Computed properties of Rh5NiCu4 (P3m1)

This crystal was built from Co5NiCu4 (P3m1; itself made from Co by substitution) by replacing Co by Rh.

Structure relaxed by PBEsol in a DFT program. Relaxed separately: the hybrid HSE06 and the machine-learned potential SevenNet-0.

Computing times, on virtual CPUs of a shared AMD EPYC server
Method | k-points | One run
PBEsol | 15×15×2 | 88 s on 1 CPU
r2SCAN | 15×15×2 | 89 s on 1 CPU
HSEsol | 14×14×2 | 97 s on 12 CPUs
HSE06 | 14×14×2 | 86 s on 12 CPUs
SevenNet-0 | n/a | under 1 s on 1 CPU
One run is the wall time to compute the 10-atom cell from scratch, at fixed geometry with those k-points, plus any analysis of its bands, orbitals and charges, which differs between methods.

The properties listed below are for a state with no moment on Ni. HSE06 tends to make a metal's bands too wide and its moments too large, so a GGA is often nearer to measurement. The density of states is a broadened average over interpolated bands, and can be 20% or more from the value at the Fermi level itself.

data_Rh5NiCu4
_symmetry_space_group_name_H-M 'P3m1'
_symmetry_Int_Tables_number 156
_cell_length_a 2.622
_cell_length_b 2.622
_cell_length_c 21.096
_cell_angle_alpha 90
_cell_angle_beta 90
_cell_angle_gamma 120
loop_
_atom_site_label
_atom_site_fract_x
_atom_site_fract_y
_atom_site_fract_z
Rh1 0.3333 0.6667 0.2492
Rh2 0.6667 0.3333 0.5463
Rh3 0.6667 0.3333 0.749
Rh4 0.3333 0.6667 0.8531
Rh5 0.6667 0.3333 0.9575
Ni1 0.3333 0.6667 0.0541
Cu1 0.6667 0.3333 0.1477
Cu2 0.6667 0.3333 0.3504
Cu3 0.3333 0.6667 0.4451
Cu4 0.3333 0.6667 0.6476

Property | Method and value
Formation energy (eV/atom) | PBEsol gives 0.089, HSE06 gives 0.103, SevenNet-0 gives 0.046
Volume per atom (Å³) | PBEsol gives 12.56, HSE06 gives 12.80, SevenNet-0 gives 13.16
Bulk modulus (GPa) | SevenNet-0 gives 197
Density of states at E_F (states/eV per atom) | PBEsol gives 1.36, HSE06 gives 0.79

It has no band gap in PBEsol, and the states at the Fermi level are mainly Rh d. It has none in HSEsol or HSE06 either.

At 0 K, SevenNet-0 finds no imaginary vibration at the zone centre. In PBEsol it is unstable against its elements.